Relaxed structures: Co2Hf3Si4

One point defect at a time was put into Co2Hf3Si4: Co-on-Si antisite (3-fold site); Co vacancy; Hf vacancy (13-fold site). The perfect cell has 27 atoms. Its lattice was held, and the atoms relaxed.

A neutral Co-on-Si antisite (3-fold site) in Co2Hf3Si4 (C2/m), 27-atom cell, relaxed in r2SCAN:
27
Lattice="2.3471 0 -7.0445 4.9103 -5.7788 0.0061 -4.9103 -5.7788 -0.0061" pbc="T T T"
Si -0.633 -7.681 -6.534
Si 4.261 -5.779 -6.511
Si -0.633 -3.876 -6.534
Hf 0.41 -5.779 -4.956
Hf 0.412 -9.643 -4.886
Hf 0.412 -1.915 -4.886
Co -1.535 -7.72 -4.468
Co 3.34 -5.779 -4.455
Co -1.535 -3.838 -4.468
Si 2.268 -7.717 -4.198
Si -2.606 -5.779 -4.227
Si 2.268 -3.84 -4.198
Si 0.099 -7.712 -2.839
Si 5.017 -5.779 -2.84
Si 0.099 -3.846 -2.839
Co 3.924 -7.706 -2.553
Co -0.96 -5.779 -2.615
Co 3.924 -3.852 -2.553
Hf 1.926 -5.779 -2.163
Hf 2.008 -9.679 -2.138
Hf 2.008 -1.879 -2.138
Si 2.957 -7.694 -0.521
Si 2.957 -3.864 -0.521
Co -2.137 -5.779 -0.423
Hf -0.017 -7.681 -0.023
Hf 4.858 -5.779 -0.02
Hf -0.017 -3.876 -0.023

A neutral Co-on-Si antisite (3-fold site) in Co2Hf3Si4 (C2/m), 27-atom cell, relaxed in PBEsol:
27
Lattice="2.3485 0 -7.0226 4.8822 -5.7712 -0.0042 -4.8822 -5.7712 0.0042" pbc="T T T"
Si -0.617 -7.673 -6.508
Si 4.251 -5.771 -6.494
Si -0.617 -3.87 -6.508
Hf 0.42 -9.63 -4.867
Hf 0.418 -5.771 -4.936
Hf 0.42 -1.913 -4.867
Co -1.523 -7.709 -4.454
Co 3.324 -5.771 -4.451
Co -1.523 -3.834 -4.454
Si 2.26 -7.706 -4.193
Si -2.586 -5.771 -4.206
Si 2.26 -3.836 -4.193
Si 0.109 -7.701 -2.826
Si 4.997 -5.771 -2.835
Si 0.109 -3.842 -2.826
Co 3.91 -7.697 -2.551
Co -0.952 -5.771 -2.584
Co 3.91 -3.845 -2.551
Hf 1.923 -5.771 -2.159
Hf 2 -9.665 -2.134
Hf 2 -1.878 -2.134
Si 2.945 -7.684 -0.527
Si 2.945 -3.858 -0.527
Co -2.119 -5.771 -0.422
Hf -0.018 -7.67 -0.022
Hf 4.837 -5.771 -0.023
Hf -0.018 -3.873 -0.022

A neutral Co vacancy in Co2Hf3Si4 (C2/m), 27-atom cell, relaxed in r2SCAN:
26
Lattice="2.3471 0 -7.0445 4.9103 -5.7788 0.0061 -4.9103 -5.7788 -0.0061" pbc="T T T"
Hf 2.371 -7.731 -6.998
Hf -2.544 -5.779 -7.032
Hf 2.371 -3.826 -6.998
Si -0.594 -7.69 -6.529
Si 4.295 -5.779 -6.503
Si -0.594 -3.867 -6.529
Hf 0.4 -9.612 -4.888
Hf 0.4 -1.945 -4.888
Hf 0.34 -5.779 -4.835
Co -1.605 -7.739 -4.526
Co 3.339 -5.779 -4.48
Co -1.605 -3.818 -4.526
Si 2.236 -7.682 -4.185
Si -2.611 -5.779 -4.215
Si 2.236 -3.876 -4.185
Si 0.017 -7.631 -2.823
Si 5.016 -5.779 -2.843
Si 0.017 -3.926 -2.823
Co 3.905 -7.709 -2.572
Co 3.905 -3.848 -2.572
Hf 1.984 -9.675 -2.179
Hf 1.896 -5.779 -2.153
Hf 1.984 -1.883 -2.179
Si -1.822 -5.779 -0.581
Si 2.979 -7.707 -0.531
Si 2.979 -3.851 -0.531

A neutral Co vacancy in Co2Hf3Si4 (C2/m), 27-atom cell, relaxed in PBEsol:
26
Lattice="2.3485 0 -7.0226 4.8822 -5.7712 -0.0042 -4.8822 -5.7712 0.0042" pbc="T T T"
Hf 2.379 -7.725 -6.971
Hf -2.511 -5.771 -6.992
Hf 2.379 -3.817 -6.971
Si -0.57 -7.666 -6.507
Si 4.292 -5.771 -6.48
Si -0.57 -3.876 -6.507
Hf 0.402 -9.591 -4.866
Hf 0.402 -1.952 -4.866
Hf 0.361 -5.771 -4.833
Co -1.593 -7.727 -4.512
Co 3.325 -5.771 -4.472
Co -1.593 -3.815 -4.512
Si 2.228 -7.671 -4.173
Si -2.579 -5.771 -4.177
Si 2.228 -3.872 -4.173
Si -0.008 -7.589 -2.8
Si 4.988 -5.771 -2.834
Si -0.008 -3.954 -2.8
Co 3.895 -7.708 -2.567
Co 3.895 -3.835 -2.567
Hf 1.959 -9.647 -2.173
Hf 1.959 -1.895 -2.173
Hf 1.894 -5.771 -2.146
Si -1.761 -5.771 -0.636
Si 2.968 -7.698 -0.534
Si 2.968 -3.845 -0.534

A neutral Hf vacancy (13-fold site) in Co2Hf3Si4 (C2/m), 27-atom cell, relaxed in r2SCAN:
26
Lattice="2.3471 0 -7.0445 4.9103 -5.7788 0.0061 -4.9103 -5.7788 -0.0061" pbc="T T T"
Hf 7.244 -5.779 -7.031
Si 4.223 -5.779 -6.528
Si -0.513 -7.637 -6.414
Si -0.513 -3.92 -6.414
Hf 0.405 -9.691 -4.901
Hf 0.405 -1.866 -4.901
Co -1.599 -7.755 -4.488
Co -1.599 -3.802 -4.488
Co 3.341 -5.779 -4.433
Si 2.207 -7.678 -4.221
Si -2.596 -5.779 -4.196
Si 2.207 -3.879 -4.221
Si 0.057 -7.688 -2.906
Si 0.057 -3.869 -2.906
Si 4.998 -5.779 -2.821
Co 3.901 -7.716 -2.582
Co 3.901 -3.842 -2.582
Co -0.993 -5.779 -2.55
Hf 1.877 -5.779 -2.217
Hf 1.949 -9.651 -2.14
Hf 1.949 -1.906 -2.14
Si 2.935 -7.699 -0.547
Si -1.825 -5.779 -0.482
Si 2.935 -3.858 -0.547
Hf 0.03 -7.782 -0.013
Hf 0.03 -3.776 -0.013

A neutral Hf vacancy (13-fold site) in Co2Hf3Si4 (C2/m), 27-atom cell, relaxed in PBEsol:
26
Lattice="2.3485 0 -7.0226 4.8822 -5.7712 -0.0042 -4.8822 -5.7712 0.0042" pbc="T T T"
Hf 7.222 -5.771 -7.019
Si 4.206 -5.771 -6.512
Si -0.488 -7.621 -6.38
Si -0.488 -3.921 -6.38
Hf 0.413 -9.681 -4.882
Hf 0.413 -1.861 -4.882
Co -1.592 -7.751 -4.472
Co -1.592 -3.791 -4.472
Co 3.327 -5.771 -4.427
Si 2.187 -7.66 -4.22
Si -2.567 -5.771 -4.178
Si 2.187 -3.882 -4.22
Si 0.063 -7.682 -2.891
Si 0.063 -3.86 -2.891
Si 4.975 -5.771 -2.816
Co 3.885 -7.704 -2.582
Co 3.885 -3.839 -2.582
Co -0.975 -5.771 -2.531
Hf 1.869 -5.771 -2.211
Hf 1.946 -9.64 -2.135
Hf 1.946 -1.903 -2.135
Si 2.92 -7.688 -0.554
Si 2.92 -3.855 -0.554
Si -1.798 -5.771 -0.47
Hf 0.035 -7.784 -0.015
Hf 0.035 -3.758 -0.015
